Crystal record: Na4V3MnO8 (P-1)

The starting structure is that of Li4MnFe3O8 (C2/m), with Fe replaced by V, and Li replaced by Na.

VASP relaxed the atoms and the lattice in PBE+U, with PBE PAW potentials (O, Na_pv, V_pv, Mn_pv), a 520 eV cutoff, Gaussian smearing of 0.05 eV, U = 3.25 eV on V d, U = 3.9 eV on Mn d and 5×5×5 k-points along the computed cell's own vectors. The spins are collinear and spin–orbit coupling is left out, so no moment has an orbital part. An atom's moment is the part within a sphere round it, so the atoms' moments needn't add up to the cell's. In a test, such moments on V to Ni lay typically 0.2 to 0.4 μB from measured ordered moments. In a test, a search of spin orders like the one below ended with antiparallel spins for three in four known antiferromagnets, and with parallel ones for seven in eight ferromagnets.

Computing times, on virtual CPUs of a shared Intel Xeon server
Method | k-points | Work | Runs | Total CPU time
PBE+U (VASP) | 5×5×5 | 1 cell of 16 atoms, relaxed | 10 | 44 h
A total includes any relaxation, mostly from another method's geometry, and further runs for band edges, spin states, other properties or references, whose cells and meshes can differ.

The relaxed crystal lies within 0.1 Å of the higher symmetry C2/m. In a test of crystals so near a higher symmetry, about one in twenty had stopped over 1 meV per atom short of its minimum. The PBE+U formation energy is against the pure elements, each relaxed by the same method but with no U on V or Mn. It includes the fitted corrections of Wang et al. (2021) that the Materials Project uses: −0.687 eV for each O, −1.700 eV for each V and −1.668 eV for each Mn. In a test on known compounds, such values lay typically 0.05 eV per atom from measured enthalpies, and over 0.18 in one case of ten. It doesn't show whether the crystal is stable against other compounds.

The crystal is triclinic, P-1 (No. 2), with a = 6.041 Å, b = 6.195 Å, c = 6.452 Å, α = 118.4°, β = 90.2°, γ = 118.7°. These and the sites are of the conventional cell, and the computed one has 16 atoms.

Element | Site | Position | Spin moment in PBE+U (μB)
O | 2i | 0.2685, 0.5374, 0.3009 | 0.00
O | 2i | 0.7717, 0.0276, 0.3031 | −0.03
O | 2i | 0.2594, 0.0329, 0.3034 | −0.02
O | 2i | 0.2479, 0.4963, 0.7101 | 0.04
Na | 1c | 0, 1/2, 0 | 0.00
Na | 1a | 0, 0, 0 | 0.00
Na | 1e | 1/2, 1/2, 0 | 0.00
Na | 1d | 1/2, 0, 0 | 0.00
V | 1g | 0, 1/2, 1/2 | −1.87
V | 1f | 1/2, 0, 1/2 | −1.86
V | 1h | 1/2, 1/2, 1/2 | 1.85
Mn | 1b | 0, 0, 1/2 | 3.90

Property | Method and value
Net spin moment of the 16-atom cell | PBE+U gives 2.00 μB
Formation energy | PBE+U gives −2.260 eV/atom
Volume | PBE+U gives 11.10 Å³ per atom

In PBE+U the state given has antiparallel spins that don't cancel, and a gap at the computed k-points. Its spins started with sizes of 3 μB on V and 5 μB on Mn. The crystal was first relaxed from a start with parallel spins, and two other patterns of signs were then tried at that geometry. The lower lay 5 meV per atom of Mn or V below the first state, so it was relaxed in its turn and is the one given. The first had parallel spins, with a net moment of 10.00 μB for this cell. So small a difference leaves the true order open. The relaxation kept the symmetry of the atoms and their starting spins. Any distortions of under 0.02 Å were then averaged out. The crystal started in the space group C2/m and ended in P-1. That change may belong to this one state at 0 K, and need not be seen in a sample.